Relaxed structures: NbSnPtS6

Shear strain was applied to NbSnPtS6 between [1-100] and [11-20]. The strain is the decrease of the right angle between them, in hundredths of a radian. Only the atoms relaxed in the strained cells.

NbSnPtS6 (P3m1), +1.12% shear strain between [1-100] and [11-20], relaxed in r2SCAN+rVV10 (VASP):
9
Lattice="3.0685 1.783 0 -3.0487 1.7488 0 0 0 17.1193" pbc="T T T"
S -1.007 1.765 1.168
S 1.027 1.776 4.135
Sn -0.002 0.007 5.647
S -1.012 1.769 7.156
S 1.029 1.761 10.085
Nb 0.02 3.527 11.545
S -1.01 1.761 13.005
S 1.032 1.763 15.809
Pt 0.022 3.53 17.046

NbSnPtS6 (P3m1), +1.12% shear strain between [1-100] and [11-20], relaxed in rev-vdW-DF2 (VASP):
9
Lattice="3.0754 1.787 0 -3.0556 1.7527 0 0 0 16.8388" pbc="T T T"
S -1.012 1.775 1.171
S 1.032 1.775 4.018
Sn 0 0.003 5.554
S -1.012 1.769 7.088
S 1.032 1.763 9.895
Nb 0.02 3.534 11.362
S -1.012 1.764 12.831
S 1.031 1.772 15.515
Pt 0 0.004 16.761

NbSnPtS6 (P3m1), +2.25% shear strain between [1-100] and [11-20], relaxed in r2SCAN+rVV10 (VASP):
9
Lattice="3.0785 1.8003 0 -3.0387 1.7315 0 0 0 17.1193" pbc="T T T"
S -0.999 1.776 1.167
S 1.038 1.776 4.14
Sn -0.001 0.003 5.651
S -1.001 1.763 7.161
S 1.04 1.754 10.082
Nb 0.04 3.521 11.542
S -0.999 1.755 13.002
S 1.04 1.771 15.807
Pt 0.001 0.008 17.045

NbSnPtS6 (P3m1), +2.25% shear strain between [1-100] and [11-20], relaxed in rev-vdW-DF2 (VASP):
9
Lattice="3.0854 1.8043 0 -3.0456 1.7354 0 0 0 16.8388" pbc="T T T"
S -1.003 1.782 1.17
S 1.043 1.78 4.019
Sn 0.001 0.004 5.555
S -1.001 1.768 7.088
S 1.042 1.756 9.895
Nb 0.04 3.527 11.362
S -1.002 1.757 12.83
S 1.041 1.776 15.515
Pt -0.001 0.009 16.76

NbSnPtS6 (P3m1), +3.38% shear strain between [1-100] and [11-20], relaxed in r2SCAN+rVV10 (VASP):
9
Lattice="3.0884 1.8176 0 -3.0287 1.7142 0 0 0 17.1193" pbc="T T T"
S -0.989 1.781 1.167
S 1.048 1.781 4.14
Sn -0.002 0.005 5.651
S -0.992 1.762 7.161
S 1.051 1.748 10.082
Nb 0.061 3.516 11.542
S -0.989 1.75 13.002
S 1.05 1.773 15.807
Pt 0.001 0.011 17.045

NbSnPtS6 (P3m1), +3.38% shear strain between [1-100] and [11-20], relaxed in rev-vdW-DF2 (VASP):
9
Lattice="3.0954 1.8217 0 -3.0356 1.718 0 0 0 16.8388" pbc="T T T"
S -0.994 1.788 1.171
S 1.053 1.784 4.018
Sn 0.001 0.005 5.554
S -0.991 1.767 7.088
S 1.052 1.749 9.895
Nb 0.06 3.521 11.362
S -0.992 1.751 12.83
S 1.05 1.779 15.515
Pt -0.002 0.014 16.761
